B5PAs3Sb (R3m)

This crystal was derived from In5PAs3Sb (R3m; itself made from InAs by substitution) by replacing In by B.

We optimised the atoms and lattice with plane-wave r2SCAN in our DFT code, keeping the symmetry. We then ran the hybrid HSE06 (our DFT code) on the result.

Computing times, on virtual CPUs of a shared AMD EPYC server
Method | k-points | One run
r2SCAN (our DFT code) | 8×8×8 | 1.8 min on 1 CPU
TASK (VASP) | 8×8×8 | not given
HSE06 (our DFT code) | 4×4×4 | 77 s on 1 CPU
HISS+SOC (our DFT code) | 4×4×4 | 3.3 min on 4 CPUs
One run is the wall time to compute the 10-atom cell from scratch, at fixed geometry with those k-points, plus any analysis of its bands, orbitals and charges, which differs between methods.

Spin-orbit coupling is left out of the properties listed below, though the crystal holds Sb. The formation energy's elemental references include orthorhombic P. For the thermal conductivity, force constants were fitted to randomly displaced supercells, with k-meshes of their own, for the phonons' Boltzmann equation with three-phonon, four-phonon and isotope scattering. The crystal is perfect, ordered and at its 0 K volume, and conduction and scattering by electrons are left out. With r2SCAN or PBEsol, half of about 90 measured crystals came within a fifth and nine in ten within a factor of 2, not counting the softest and most anharmonic, for which no value is given. A random alloy can conduct several times less than an ordered one, and tens of times less if its masses differ widely. A learned potential lacks long-range dipole forces, and is typically 10 to 25% from DFT.

The crystal is trigonal (R3m). Its primitive cell in fractional coordinates:
a, b, c = 3.419, 3.419, 14.111 Å; α, β, γ = 90°, 96.96°, 120°
P 0.7997 0.3999 0.1996
As 0.0042 0.0021 0.0064
As 0.206 0.603 0.809
As 0.5928 0.7964 0.3893
B 0.305 0.6525 0.9575
B 0.5069 0.2535 0.7604
B 0.6903 0.8451 0.5354
B 0.893 0.4465 0.3395
B 0.1037 0.0518 0.1555
Sb 0.3982 0.1991 0.5974

At 0 K, r2SCAN finds no imaginary vibration at the zone centre.

Method | Band gap (eV) | Formation energy (eV/atom) | Volume per atom (Å³) | Mean lattice thermal conductivity at 300 K (W/(m K))
r2SCAN | 0.64 | −0.025 | 14.15 | 228.4
HSE06 | 1.12 | n/a | n/a | n/a

In r2SCAN the gap is indirect; the valence edge is mainly B p and Sb p.